Relaxed structures: TaMoS3Se

The amount of As in TaMoS3Se was varied, by putting it in place of one S atom (site 3 of 3) in cells of 24 and 12 atoms. In each cell the atoms and the lattice relaxed.

As substituting for S (site 3 of 3) in TaMoS3Se (P3m1), 8.33% As, relaxed in rev-vdW-DF2 (Quantum ESPRESSO):
{"group": "P3m1", "cell": {"a": 6.561, "c": 12.462}, "sites": [["As", "1a", 0, 0, 0.893], ["Mo", "1a", 0, 0, 0.2578], ["Mo", "3d", 0.5001, 0.0002, 0.2581], ["S", "1a", 0, 0, 0.6169], ["S", "1c", "2/3", "1/3", 0.3794], ["S", "3d", 0.0008, 0.5004, 0.8716], ["S", "3d", 0.0018, 0.5009, 0.6191], ["S", "3d", 0.1666, 0.3332, 0.3793], ["Se", "1c", "2/3", "1/3", 0.1218], ["Se", "3d", 0.1667, 0.3335, 0.122], ["Ta", "1c", "2/3", "1/3", 0.746], ["Ta", "3d", 0.1635, 0.327, 0.7449]]}

As substituting for S (site 3 of 3) in TaMoS3Se (P3m1), 16.7% As, relaxed in rev-vdW-DF2 (Quantum ESPRESSO):
12
Lattice="1.6187 -2.8037 0 -3.2375 0 0 0 0 -25.576" pbc="T T T"
S 0 -1.869 -23.992
Ta 0 0 -22.394
S 0 -1.869 -20.802
S 0 0 -17.802
Mo 0 -1.869 -16.271
Se 0 0 -14.561
As 0 -1.869 -11.341
Ta 0 0 -9.253
S 0 -1.869 -7.675
S 0 0 -4.709
Mo 0 -1.869 -3.184
Se 0 0 -1.471
